Relaxed structures: W2RhCo

In W2RhCo, one Rh atom in 8 was replaced by Ni or Ag. All runs used one cell of 32 atoms, in which the atoms and the lattice relaxed.

Ni substituting for Rh in W2RhCo (I4/mmm), 1 in 8, relaxed in r2SCAN:
{"group": "P4/mmm", "cell": {"a": 7.571, "c": 7.644}, "sites": [["Co", "1a", 0, 0, 0], ["Co", "1c", 0.5, 0.5, 0], ["Co", "2f", 0, 0.5, 0], ["Co", "4k", 0.2476, 0.2476, 0.5], ["Ni", "1b", 0, 0, 0.5], ["Rh", "1d", 0.5, 0.5, 0.5], ["Rh", "2e", 0, 0.5, 0.5], ["Rh", "4j", 0.2489, 0.2489, 0], ["W", "8s", 0, 0.2481, 0.2531], ["W", "8t", 0.2494, 0.5, 0.249]]}

Ag substituting for Rh in W2RhCo (I4/mmm), 1 in 8, relaxed in r2SCAN:
{"group": "P4/mmm", "cell": {"a": 7.585, "c": 7.715}, "sites": [["Ag", "1b", 0, 0, 0.5], ["Co", "1a", 0, 0, 0], ["Co", "1c", 0.5, 0.5, 0], ["Co", "2f", 0, 0.5, 0], ["Co", "4k", 0.2503, 0.2503, 0.5], ["Rh", "1d", 0.5, 0.5, 0.5], ["Rh", "2e", 0, 0.5, 0.5], ["Rh", "4j", 0.2503, 0.2503, 0], ["W", "8s", 0, 0.2531, 0.246], ["W", "8t", 0.2505, 0.5, 0.2501]]}
